Relaxed structures: Ti4GaC2Se

In Ti4GaC2Se, every Ga atom was replaced by Al or In. Each began in the structure of Ti4GaC2Se, and the atoms and the lattice relaxed within its symmetry.

Ti4GaC2Se (P-6m2), relaxed in AM05 (VASP):
{"group": "P-6m2", "cell": {"a": 3.131, "c": 12.424}, "sites": [["C", "2i", "2/3", "1/3", 0.2618], ["Ga", "1a", 0, 0, 0], ["Se", "1d", "1/3", "2/3", 0.5], ["Ti", "2g", 0, 0, 0.3531], ["Ti", "2h", "1/3", "2/3", 0.174]]}

Ti4GaC2Se (P-6m2), relaxed in r2SCAN-L (VASP):
{"group": "P-6m2", "cell": {"a": 3.174, "c": 12.485}, "sites": [["C", "2i", "2/3", "1/3", 0.2615], ["Ga", "1a", 0, 0, 0], ["Se", "1d", "1/3", "2/3", 0.5], ["Ti", "2g", 0, 0, 0.3521], ["Ti", "2h", "1/3", "2/3", 0.173]]}

Ti4GaC2Se (P-6m2), relaxed in HSE12 (our DFT code):
{"group": "P-6m2", "cell": {"a": 3.138, "c": 12.458}, "sites": [["C", "2i", "2/3", "1/3", 0.2626], ["Ga", "1a", 0, 0, 0], ["Se", "1d", "1/3", "2/3", 0.5], ["Ti", "2g", 0, 0, 0.3532], ["Ti", "2h", "1/3", "2/3", 0.1753]]}

Ti4GaC2Se (P-6m2), relaxed in LDA (SIESTA):
{"group": "P-6m2", "cell": {"a": 3.121, "c": 12.343}, "sites": [["C", "2i", "2/3", "1/3", 0.2608], ["Ga", "1a", 0, 0, 0], ["Se", "1d", "1/3", "2/3", 0.5], ["Ti", "2g", 0, 0, 0.3518], ["Ti", "2h", "1/3", "2/3", 0.1727]]}

Ti4AlC2Se (P-6m2), relaxed in AM05 (VASP):
{"group": "P-6m2", "cell": {"a": 3.128, "c": 12.592}, "sites": [["Al", "1a", 0, 0, 0], ["C", "2i", "2/3", "1/3", 0.2651], ["Se", "1d", "1/3", "2/3", 0.5], ["Ti", "2g", 0, 0, 0.3549], ["Ti", "2h", "1/3", "2/3", 0.1782]]}

Ti4AlC2Se (P-6m2), relaxed in r2SCAN+SOC (our DFT code):
{"group": "P-6m2", "cell": {"a": 3.16, "c": 12.661}, "sites": [["Al", "1a", 0, 0, 0], ["C", "2i", "2/3", "1/3", 0.2652], ["Se", "1d", "1/3", "2/3", 0.5], ["Ti", "2g", 0, 0, 0.3543], ["Ti", "2h", "1/3", "2/3", 0.1778]]}

Ti4AlC2Se (P-6m2), relaxed in HSE06 (our DFT code):
{"group": "P-6m2", "cell": {"a": 3.14, "c": 12.614}, "sites": [["Al", "1a", 0, 0, 0], ["C", "2i", "2/3", "1/3", 0.2653], ["Se", "1d", "1/3", "2/3", 0.5], ["Ti", "2g", 0, 0, 0.3546], ["Ti", "2h", "1/3", "2/3", 0.1784]]}

Ti4AlC2Se (P-6m2), relaxed in HSE12 (our DFT code):
{"group": "P-6m2", "cell": {"a": 3.134, "c": 12.592}, "sites": [["Al", "1a", 0, 0, 0], ["C", "2i", "2/3", "1/3", 0.2653], ["Se", "1d", "1/3", "2/3", 0.5], ["Ti", "2g", 0, 0, 0.3546], ["Ti", "2h", "1/3", "2/3", 0.1785]]}

Ti4InC2Se (P-6m2), relaxed in PBEsol (our DFT code):
{"group": "P-6m2", "cell": {"a": 3.164, "c": 12.797}, "sites": [["C", "2i", "2/3", "1/3", 0.2697], ["In", "1a", 0, 0, 0], ["Se", "1d", "1/3", "2/3", 0.5], ["Ti", "2g", 0, 0, 0.3578], ["Ti", "2h", "1/3", "2/3", 0.1864]]}

Ti4InC2Se (P-6m2), relaxed in AM05 (VASP):
{"group": "P-6m2", "cell": {"a": 3.161, "c": 12.802}, "sites": [["C", "2i", "2/3", "1/3", 0.2699], ["In", "1a", 0, 0, 0], ["Se", "1d", "1/3", "2/3", 0.5], ["Ti", "2g", 0, 0, 0.3579], ["Ti", "2h", "1/3", "2/3", 0.1866]]}

Ti4InC2Se (P-6m2), relaxed in r2SCAN+SOC (our DFT code):
{"group": "P-6m2", "cell": {"a": 3.196, "c": 12.883}, "sites": [["C", "2i", "2/3", "1/3", 0.2701], ["In", "1a", 0, 0, 0], ["Se", "1d", "1/3", "2/3", 0.5], ["Ti", "2g", 0, 0, 0.3575], ["Ti", "2h", "1/3", "2/3", 0.1867]]}

Ti4InC2Se (P-6m2), relaxed in HSE06 (our DFT code):
{"group": "P-6m2", "cell": {"a": 3.173, "c": 12.843}, "sites": [["C", "2i", "2/3", "1/3", 0.2701], ["In", "1a", 0, 0, 0], ["Se", "1d", "1/3", "2/3", 0.5], ["Ti", "2g", 0, 0, 0.3578], ["Ti", "2h", "1/3", "2/3", 0.1871]]}

Ti4InC2Se (P-6m2), relaxed in HSE12 (our DFT code):
{"group": "P-6m2", "cell": {"a": 3.167, "c": 12.82}, "sites": [["C", "2i", "2/3", "1/3", 0.2701], ["In", "1a", 0, 0, 0], ["Se", "1d", "1/3", "2/3", 0.5], ["Ti", "2g", 0, 0, 0.3578], ["Ti", "2h", "1/3", "2/3", 0.1871]]}

Ti4InC2Se (P-6m2), relaxed in LDA (SIESTA):
{"group": "P-6m2", "cell": {"a": 3.148, "c": 12.719}, "sites": [["C", "2i", "2/3", "1/3", 0.2689], ["In", "1a", 0, 0, 0], ["Se", "1d", "1/3", "2/3", 0.5], ["Ti", "2g", 0, 0, 0.3566], ["Ti", "2h", "1/3", "2/3", 0.1852]]}

Ti4AlC2Se (P-6m2), held on the lattice of Ti4GaC2Se, relaxed in r2SCAN (our DFT code):
{"group": "P-6m2", "cell": {"a": 3.167, "c": 12.481}, "sites": [["Al", "1a", 0, 0, 0], ["C", "2i", "2/3", "1/3", 0.2646], ["Se", "1d", "1/3", "2/3", 0.5], ["Ti", "2g", 0, 0, 0.3542], ["Ti", "2h", "1/3", "2/3", 0.1765]]}

Ti4AlC2Se (P-6m2), held on the lattice of Ti4GaC2Se, relaxed in PBEsol (our DFT code):
{"group": "P-6m2", "cell": {"a": 3.136, "c": 12.416}, "sites": [["Al", "1a", 0, 0, 0], ["C", "2i", "2/3", "1/3", 0.2643], ["Se", "1d", "1/3", "2/3", 0.5], ["Ti", "2g", 0, 0, 0.3546], ["Ti", "2h", "1/3", "2/3", 0.1768]]}

Ti4AlC2Se (P-6m2), held on the lattice of Ti4GaC2Se, relaxed in AM05 (VASP):
{"group": "P-6m2", "cell": {"a": 3.131, "c": 12.424}, "sites": [["Al", "1a", 0, 0, 0], ["C", "2i", "2/3", "1/3", 0.2645], ["Se", "1d", "1/3", "2/3", 0.5], ["Ti", "2g", 0, 0, 0.3547], ["Ti", "2h", "1/3", "2/3", 0.177]]}

Ti4AlC2Se (P-6m2), held on the lattice of Ti4GaC2Se, relaxed in r2SCAN+SOC (our DFT code):
{"group": "P-6m2", "cell": {"a": 3.167, "c": 12.481}, "sites": [["Al", "1a", 0, 0, 0], ["C", "2i", "2/3", "1/3", 0.2646], ["Se", "1d", "1/3", "2/3", 0.5], ["Ti", "2g", 0, 0, 0.3542], ["Ti", "2h", "1/3", "2/3", 0.1765]]}

Ti4AlC2Se (P-6m2), held on the lattice of Ti4GaC2Se, relaxed in HSE06 (our DFT code):
{"group": "P-6m2", "cell": {"a": 3.144, "c": 12.475}, "sites": [["Al", "1a", 0, 0, 0], ["C", "2i", "2/3", "1/3", 0.2648], ["Se", "1d", "1/3", "2/3", 0.5], ["Ti", "2g", 0, 0, 0.3544], ["Ti", "2h", "1/3", "2/3", 0.1775]]}

Ti4AlC2Se (P-6m2), held on the lattice of Ti4GaC2Se, relaxed in HSE12 (our DFT code):
{"group": "P-6m2", "cell": {"a": 3.138, "c": 12.457}, "sites": [["Al", "1a", 0, 0, 0], ["C", "2i", "2/3", "1/3", 0.2649], ["Se", "1d", "1/3", "2/3", 0.5], ["Ti", "2g", 0, 0, 0.3545], ["Ti", "2h", "1/3", "2/3", 0.1775]]}
